Relaxed structures: Ti7C3N4

Hydrostatic pressure was applied to Ti7C3N4. The atoms and the lattice relaxed at each pressure.

Ti7C3N4 (I4mm), relaxed in LAK (VASP):
{"group": "I4mm", "cell": {"a": 3.048, "c": 30.228}, "sites": [["C", "2a", 0, 0, 0.214], ["C", "2a", 0, 0, 0.3565], ["C", "2a", 0, 0, 0.9295], ["N", "2a", 0, 0, 0.0713], ["N", "2a", 0, 0, 0.5012], ["N", "2a", 0, 0, 0.6421], ["N", "2a", 0, 0, 0.7853], ["Ti", "2a", 0, 0, 0.1432], ["Ti", "2a", 0, 0, 0.2857], ["Ti", "2a", 0, 0, 0.4287], ["Ti", "2a", 0, 0, 0.5718], ["Ti", "2a", 0, 0, 0.7137], ["Ti", "2a", 0, 0, 0.8576], ["Ti", "2a", 0, 0, 0.9992]]}

Ti7C3N4 (I4mm), at 1.5 GPa, relaxed in PBEsol (VASP):
{"group": "I4mm", "cell": {"a": 2.994, "c": 29.69}, "sites": [["C", "2a", 0, 0, 0.2139], ["C", "2a", 0, 0, 0.3566], ["C", "2a", 0, 0, 0.9295], ["N", "2a", 0, 0, 0.0714], ["N", "2a", 0, 0, 0.5011], ["N", "2a", 0, 0, 0.6424], ["N", "2a", 0, 0, 0.7852], ["Ti", "2a", 0, 0, 0.1428], ["Ti", "2a", 0, 0, 0.2856], ["Ti", "2a", 0, 0, 0.4291], ["Ti", "2a", 0, 0, 0.572], ["Ti", "2a", 0, 0, 0.7135], ["Ti", "2a", 0, 0, 0.8572], ["Ti", "2a", 0, 0, 0.9998]]}

Ti7C3N4 (I4mm), at 1.5 GPa, relaxed in LAK (VASP):
{"group": "I4mm", "cell": {"a": 3.042, "c": 30.172}, "sites": [["C", "2a", 0, 0, 0.214], ["C", "2a", 0, 0, 0.3566], ["C", "2a", 0, 0, 0.9295], ["N", "2a", 0, 0, 0.0713], ["N", "2a", 0, 0, 0.5011], ["N", "2a", 0, 0, 0.6421], ["N", "2a", 0, 0, 0.7854], ["Ti", "2a", 0, 0, 0.1432], ["Ti", "2a", 0, 0, 0.2858], ["Ti", "2a", 0, 0, 0.4287], ["Ti", "2a", 0, 0, 0.5718], ["Ti", "2a", 0, 0, 0.7137], ["Ti", "2a", 0, 0, 0.8577], ["Ti", "2a", 0, 0, 0.9992]]}

Ti7C3N4 (I4mm), at 3 GPa, relaxed in PBEsol (VASP):
{"group": "I4mm", "cell": {"a": 2.988, "c": 29.64}, "sites": [["C", "2a", 0, 0, 0.2139], ["C", "2a", 0, 0, 0.3566], ["C", "2a", 0, 0, 0.9294], ["N", "2a", 0, 0, 0.0714], ["N", "2a", 0, 0, 0.5011], ["N", "2a", 0, 0, 0.6424], ["N", "2a", 0, 0, 0.7852], ["Ti", "2a", 0, 0, 0.1428], ["Ti", "2a", 0, 0, 0.2856], ["Ti", "2a", 0, 0, 0.4291], ["Ti", "2a", 0, 0, 0.572], ["Ti", "2a", 0, 0, 0.7135], ["Ti", "2a", 0, 0, 0.8572], ["Ti", "2a", 0, 0, 0.9998]]}

Ti7C3N4 (I4mm), at 3 GPa, relaxed in LAK (VASP):
{"group": "I4mm", "cell": {"a": 3.037, "c": 30.119}, "sites": [["C", "2a", 0, 0, 0.214], ["C", "2a", 0, 0, 0.3566], ["C", "2a", 0, 0, 0.9295], ["N", "2a", 0, 0, 0.0713], ["N", "2a", 0, 0, 0.5011], ["N", "2a", 0, 0, 0.6421], ["N", "2a", 0, 0, 0.7854], ["Ti", "2a", 0, 0, 0.1431], ["Ti", "2a", 0, 0, 0.2858], ["Ti", "2a", 0, 0, 0.4287], ["Ti", "2a", 0, 0, 0.5718], ["Ti", "2a", 0, 0, 0.7137], ["Ti", "2a", 0, 0, 0.8577], ["Ti", "2a", 0, 0, 0.9992]]}

Ti7C3N4 (I4mm), at 4.5 GPa, relaxed in PBEsol (VASP):
{"group": "I4mm", "cell": {"a": 2.983, "c": 29.59}, "sites": [["C", "2a", 0, 0, 0.2139], ["C", "2a", 0, 0, 0.3566], ["C", "2a", 0, 0, 0.9294], ["N", "2a", 0, 0, 0.0714], ["N", "2a", 0, 0, 0.5011], ["N", "2a", 0, 0, 0.6424], ["N", "2a", 0, 0, 0.7852], ["Ti", "2a", 0, 0, 0.1428], ["Ti", "2a", 0, 0, 0.2856], ["Ti", "2a", 0, 0, 0.4291], ["Ti", "2a", 0, 0, 0.572], ["Ti", "2a", 0, 0, 0.7135], ["Ti", "2a", 0, 0, 0.8572], ["Ti", "2a", 0, 0, 0.9998]]}

Ti7C3N4 (I4mm), at 4.5 GPa, relaxed in LAK (VASP):
{"group": "I4mm", "cell": {"a": 3.032, "c": 30.067}, "sites": [["C", "2a", 0, 0, 0.214], ["C", "2a", 0, 0, 0.3566], ["C", "2a", 0, 0, 0.9295], ["N", "2a", 0, 0, 0.0712], ["N", "2a", 0, 0, 0.5011], ["N", "2a", 0, 0, 0.6421], ["N", "2a", 0, 0, 0.7854], ["Ti", "2a", 0, 0, 0.143], ["Ti", "2a", 0, 0, 0.2859], ["Ti", "2a", 0, 0, 0.4288], ["Ti", "2a", 0, 0, 0.5718], ["Ti", "2a", 0, 0, 0.7136], ["Ti", "2a", 0, 0, 0.8577], ["Ti", "2a", 0, 0, 0.9992]]}
